Orthorhombic BaCaZn4As4 from first principles

This crystal was derived from BaMg2Bi2 (I4/mmm) by replacing 50% of the Ba by Ca in an ordered pattern, then replacing Bi by As, then replacing Mg by Zn.

We optimised the atoms and lattice with plane-wave r2SCAN in VASP, keeping the symmetry. We then ran the hybrid HSE06 (VASP) on the result. For comparison we relaxed it with PBEsol (VASP) and the machine-learned potential SevenNet-0.

Computing times, on virtual CPUs of a shared Intel Xeon server
Method | k-points | One run
r2SCAN (VASP) | 6×6×6 | 2.9 min on 12 CPUs
PBEsol (VASP) | 6×6×6 | 3.1 min on 2 CPUs
HSE06 (VASP) | 3×3×3 | 4.9 min on 16 CPUs
HSE06+BSE (VASP) | 5×5×5 | 23 min on 16 CPUs
SevenNet-0 | n/a | under 1 s on 1 CPU
One run is the wall time to compute the 10-atom cell from scratch, at fixed geometry with those k-points, plus any analysis of its bands, orbitals and charges, which differs between methods. The time of a method with +BSE in its name includes its semilocal bands and screening, but not the run whose gap it borrows.

Optical values are for the mean permittivity over polarisations, from direct transitions, broadened by 0.1 eV or more, and lack excitons, local fields and phonons. They have a k-mesh of their own (8×8×8), which can leave them a few per cent off. The onset of absorption is not the band gap. In tests on known crystals, it was typically 23% too low in PBEsol and 8% too low in r2SCAN. In tests on known crystals, the index and extinction at 193 nm were typically 0.1 off, and at times 0.6. A method whose gap is too narrow can find absorption in a crystal that is really transparent at that wavelength. The density of states is a broadened average over interpolated bands, and can be 20% or more from the value at the Fermi level itself.

{"space_group": "Cmmm (No. 65)", "abc_angstrom": [5.739, 13.458, 5.682], "angles": [90, 90, 90], "sites": [["Zn", "8m", 0.25, 0.25, 0.2543], ["Ca", "2a", 0, 0, 0], ["Ba", "2c", 0, 0.5, 0.5], ["As", "4i", 0, 0.3644, 0], ["As", "4j", 0, 0.1317, 0.5]]}

At 0 K, SevenNet-0 finds it unstable, with imaginary vibration at the zone centre (down to 53i cm⁻¹).

Band gap (eV): r2SCAN gives 0.35, HSE06 gives 0.69, PBEsol gives 0.00
Formation energy (eV/atom): r2SCAN gives −0.721, PBEsol gives −0.583, SevenNet-0 gives −0.620
Volume per atom (Å³): r2SCAN gives 21.94, PBEsol gives 21.20, SevenNet-0 gives 22.45
Onset of strong absorption (10 per μm), in eV: r2SCAN gives 1.93
Reflectance at 589 nm (%): r2SCAN gives 39.9, PBEsol gives 49.5
Refractive index at 589 nm: r2SCAN gives 4.36, PBEsol gives 5.09
Extinction coefficient at 193 nm: r2SCAN gives 2.36, PBEsol gives 2.30
Density of states at E_F (states/eV per atom): PBEsol gives 0.03

In r2SCAN the valence edge is mainly As p; the conduction edge is mainly Zn s and Ca d.